Relaxed structures: FeCo20Pd9

A second Fe atom was put on Co sites at different distances from the first, in Fe-doped Co7Pd3. All runs used one cell of 30 atoms, in which the atoms and the lattice relaxed.

FeCo20Pd9 (P31m), spin-polarized, relaxed in r2SCAN:
{"group": "P31m", "cell": {"a": 4.516, "c": 20.759}, "sites": [["Co", "1a", 0, 0, 0.1046], ["Co", "1a", 0, 0, 0.3141], ["Co", "1a", 0, 0, 0.4998], ["Co", "1a", 0, 0, 0.6858], ["Co", "2b", "1/3", "2/3", 0.1053], ["Co", "2b", "1/3", "2/3", 0.3142], ["Co", "2b", "1/3", "2/3", 0.4997], ["Co", "2b", "1/3", "2/3", 0.6853], ["Co", "2b", "1/3", "2/3", 0.8953], ["Co", "3c", 0, 0.6668, 0.4057], ["Co", "3c", 0, 0.6669, 0.5942], ["Fe", "1a", 0, 0, 0.8954], ["Pd", "3c", 0, 0.6651, 0.7904], ["Pd", "3c", 0, 0.6653, 0.0003], ["Pd", "3c", 0, 0.6668, 0.2096]]}

FeCo20Pd9 (P31m), spin-polarized, relaxed in PBEsol:
{"group": "P31m", "cell": {"a": 4.477, "c": 20.562}, "sites": [["Co", "1a", 0, 0, 0.3136], ["Co", "1a", 0, 0, 0.5001], ["Co", "1a", 0, 0, 0.6864], ["Co", "1a", 0, 0, 0.8958], ["Co", "2b", "1/3", "2/3", 0.104], ["Co", "2b", "1/3", "2/3", 0.314], ["Co", "2b", "1/3", "2/3", 0.5001], ["Co", "2b", "1/3", "2/3", 0.6865], ["Co", "2b", "1/3", "2/3", 0.8954], ["Co", "3c", 0, 0.3333, 0.406], ["Co", "3c", 0, 0.3334, 0.5943], ["Fe", "1a", 0, 0, 0.1042], ["Pd", "3c", 0, 0.3332, 0.7912], ["Pd", "3c", 0, 0.334, 0.9997], ["Pd", "3c", 0, 0.3343, 0.2088]]}

FeCo20Pd9 (P31m), spin-polarized, relaxed in r2SCAN+rVV10:
{"group": "P31m", "cell": {"a": 4.499, "c": 20.678}, "sites": [["Co", "1a", 0, 0, 0.3139], ["Co", "1a", 0, 0, 0.5004], ["Co", "1a", 0, 0, 0.6862], ["Co", "1a", 0, 0, 0.8954], ["Co", "2b", "1/3", "2/3", 0.1044], ["Co", "2b", "1/3", "2/3", 0.3144], ["Co", "2b", "1/3", "2/3", 0.5004], ["Co", "2b", "1/3", "2/3", 0.6863], ["Co", "2b", "1/3", "2/3", 0.8949], ["Co", "3c", 0, 0.3331, 0.4057], ["Co", "3c", 0, 0.3333, 0.5943], ["Fe", "1a", 0, 0, 0.1043], ["Pd", "3c", 0, 0.3333, 0.7907], ["Pd", "3c", 0, 0.3346, 0.9995], ["Pd", "3c", 0, 0.3348, 0.2093]]}

Fe2Co19Pd9 (P31m), close pair, spin-polarized, relaxed in r2SCAN:
{"group": "P31m", "cell": {"a": 4.526, "c": 20.765}, "sites": [["Co", "1a", 0, 0, 0.1055], ["Co", "1a", 0, 0, 0.3153], ["Co", "1a", 0, 0, 0.5002], ["Co", "1a", 0, 0, 0.6855], ["Co", "1a", 0, 0, 0.8945], ["Co", "2b", "1/3", "2/3", 0.3147], ["Co", "2b", "1/3", "2/3", 0.5005], ["Co", "2b", "1/3", "2/3", 0.6853], ["Co", "2b", "1/3", "2/3", 0.8947], ["Co", "3c", 0, 0.333, 0.594], ["Co", "3c", 0, 0.3339, 0.406], ["Fe", "2b", "1/3", "2/3", 0.1047], ["Pd", "3c", 0, 0.3322, 0.2097], ["Pd", "3c", 0, 0.3326, 0.0004], ["Pd", "3c", 0, 0.3334, 0.7897]]}

Fe2Co19Pd9 (P31m), close pair, spin-polarized, relaxed in PBEsol:
{"group": "P31m", "cell": {"a": 4.481, "c": 20.583}, "sites": [["Co", "1a", 0, 0, 0.1054], ["Co", "1a", 0, 0, 0.3137], ["Co", "1a", 0, 0, 0.4997], ["Co", "1a", 0, 0, 0.6853], ["Co", "1a", 0, 0, 0.8959], ["Co", "2b", "1/3", "2/3", 0.1047], ["Co", "2b", "1/3", "2/3", 0.3137], ["Co", "2b", "1/3", "2/3", 0.4998], ["Co", "2b", "1/3", "2/3", 0.6859], ["Co", "3c", 0, 0.6666, 0.5937], ["Co", "3c", 0, 0.6667, 0.4058], ["Fe", "2b", "1/3", "2/3", 0.8958], ["Pd", "3c", 0, 0.6666, 0.209], ["Pd", "3c", 0, 0.6672, 0.0007], ["Pd", "3c", 0, 0.6673, 0.7908]]}

Fe2Co19Pd9 (P31m), close pair, spin-polarized, relaxed in r2SCAN+rVV10:
{"group": "P31m", "cell": {"a": 4.507, "c": 20.693}, "sites": [["Co", "1a", 0, 0, 0.1053], ["Co", "1a", 0, 0, 0.3151], ["Co", "1a", 0, 0, 0.5002], ["Co", "1a", 0, 0, 0.6858], ["Co", "1a", 0, 0, 0.8944], ["Co", "2b", "1/3", "2/3", 0.3144], ["Co", "2b", "1/3", "2/3", 0.5005], ["Co", "2b", "1/3", "2/3", 0.6857], ["Co", "2b", "1/3", "2/3", 0.8948], ["Co", "3c", 0, 0.3331, 0.5942], ["Co", "3c", 0, 0.3339, 0.4059], ["Fe", "2b", "1/3", "2/3", 0.1046], ["Pd", "3c", 0, 0.3323, 0.2096], ["Pd", "3c", 0, 0.3326, 0.0001], ["Pd", "3c", 0, 0.3334, 0.79]]}

Fe2Co19Pd9 (P-62m), middle pair, spin-polarized, relaxed in r2SCAN:
{"group": "P-62m", "cell": {"a": 4.524, "c": 20.762}, "sites": [["Co", "1b", 0, 0, 0.5], ["Co", "2d", "1/3", "2/3", 0.5], ["Co", "2e", 0, 0, 0.3143], ["Co", "4h", "1/3", "2/3", 0.1053], ["Co", "4h", "1/3", "2/3", 0.3149], ["Co", "6i", 0, 0.667, 0.4059], ["Fe", "2e", 0, 0, 0.1048], ["Pd", "3f", 0, 0.6636, 0], ["Pd", "6i", 0, 0.6653, 0.2098]]}

Fe2Co19Pd9 (P-62m), middle pair, spin-polarized, relaxed in PBEsol:
{"group": "P-62m", "cell": {"a": 4.481, "c": 20.577}, "sites": [["Co", "1a", 0, 0, 0], ["Co", "2c", "1/3", "2/3", 0], ["Co", "2e", 0, 0, 0.1863], ["Co", "4h", "1/3", "2/3", 0.1859], ["Co", "4h", "1/3", "2/3", 0.3953], ["Co", "6i", 0, 0.6667, 0.094], ["Fe", "2e", 0, 0, 0.3958], ["Pd", "3g", 0, 0.665, 0.5], ["Pd", "6i", 0, 0.6659, 0.2909]]}

Fe2Co19Pd9 (P-62m), middle pair, spin-polarized, relaxed in r2SCAN+rVV10:
{"group": "P-62m", "cell": {"a": 4.507, "c": 20.687}, "sites": [["Co", "1b", 0, 0, 0.5], ["Co", "2d", "1/3", "2/3", 0.5], ["Co", "2e", 0, 0, 0.3141], ["Co", "4h", "1/3", "2/3", 0.1052], ["Co", "4h", "1/3", "2/3", 0.3146], ["Co", "6i", 0, 0.333, 0.4059], ["Fe", "2e", 0, 0, 0.1047], ["Pd", "3f", 0, 0.3363, 0], ["Pd", "6i", 0, 0.3347, 0.2097]]}

Fe2Co19Pd9 (P321), far pair, spin-polarized, relaxed in r2SCAN:
{"group": "P321", "cell": {"a": 4.523, "c": 20.775}, "sites": [["Co", "1b", 0, 0, 0.5], ["Co", "2c", 0, 0, 0.1056], ["Co", "2c", 0, 0, 0.315], ["Co", "2d", "1/3", "2/3", 0.3144], ["Co", "2d", "1/3", "2/3", 0.5001], ["Co", "2d", "1/3", "2/3", 0.685], ["Co", "2d", "1/3", "2/3", 0.8948], ["Co", "6g", 0.0004, 0.6667, 0.4059], ["Fe", "2d", "1/3", "2/3", 0.1049], ["Pd", "3e", 0, 0.6678, 0], ["Pd", "6g", 0.0014, 0.668, 0.7901]]}

Fe2Co19Pd9 (P321), far pair, spin-polarized, relaxed in PBEsol:
{"group": "P321", "cell": {"a": 4.48, "c": 20.583}, "sites": [["Co", "1a", 0, 0, 0], ["Co", "2c", 0, 0, 0.1859], ["Co", "2c", 0, 0, 0.3953], ["Co", "2d", "1/3", "2/3", 0.1858], ["Co", "2d", "1/3", "2/3", 0.3957], ["Co", "2d", "1/3", "2/3", 0.8137], ["Co", "2d", "1/3", "2/3", 0.9999], ["Co", "6g", 0, 0.6667, 0.906], ["Fe", "2d", "1/3", "2/3", 0.6048], ["Pd", "3f", 0, 0.6673, 0.5], ["Pd", "6g", 0.0009, 0.6675, 0.2909]]}

Fe2Co19Pd9 (P321), far pair, spin-polarized, relaxed in r2SCAN+rVV10:
{"group": "P321", "cell": {"a": 4.506, "c": 20.699}, "sites": [["Co", "1b", 0, 0, 0.5], ["Co", "2c", 0, 0, 0.1055], ["Co", "2c", 0, 0, 0.3147], ["Co", "2d", "1/3", "2/3", 0.1051], ["Co", "2d", "1/3", "2/3", 0.3148], ["Co", "2d", "1/3", "2/3", 0.4997], ["Co", "2d", "1/3", "2/3", 0.686], ["Co", "6g", 0.0008, 0.3339, 0.5941], ["Fe", "2d", "1/3", "2/3", 0.8952], ["Pd", "3e", 0, 0.3322, 0], ["Pd", "6g", 0.0014, 0.3334, 0.2098]]}
